Trigonal Cd5SSe4 from first principles

Cd5SSe4 was modelled from Ge5SSe4 (R-3m; itself made from GeSe by substitution) by replacing Ge by Cd.

Method
Structure relaxed by PBEsol in the program VASP. Relaxed separately: the machine-learned potential PET-OMat-S.

Computing times, on virtual CPUs of a shared server
Method | k-points | One run
PBEsol (VASP) | 9×9×9 | 3.6 min on 4 CPUs
PET-OMat-S | n/a | under 1 s on 1 CPU
One run is the wall time to compute the 10-atom cell from scratch, at fixed geometry with those k-points, plus any analysis of its bands, orbitals and charges, which differs between methods.

A machine-learned potential finds that this structure, once disturbed, distorts and gains at least 29 meV per atom. The density of states is a broadened average over interpolated bands, and can be 20% or more from the value at the Fermi level itself. The orbitals' densities at the program's own Fermi level add up to more than the PBEsol density of states. Two such values in three are over 10% too low, and some by half. The formation energy's elemental references include the S8 molecule.

Structure
Trigonal, R-3m (No. 166, hexagonal axes), with a = 3.952 Å, c = 48.551 Å
S 3b (0, 0, 1/2)
Cd 3a (0, 0, 0), 6c (0, 0, 0.4012), 6c (0, 0, 0.1979)
Se 6c (0, 0, 0.2995), 6c (0, 0, 0.1016)

Properties
Formation energy (eV/atom): PBEsol gives −0.476, PET-OMat-S gives −0.483
Volume per atom (Å³): PBEsol gives 21.88, PET-OMat-S gives 23.16
Density of states at E_F (states/eV per atom): PBEsol gives 0.17

It has no band gap in PBEsol, and the states at the Fermi level are mainly Se p.

Stability
At 0 K, PET-OMat-S finds it unstable, with imaginary vibration at the zone centre (down to 36i cm⁻¹).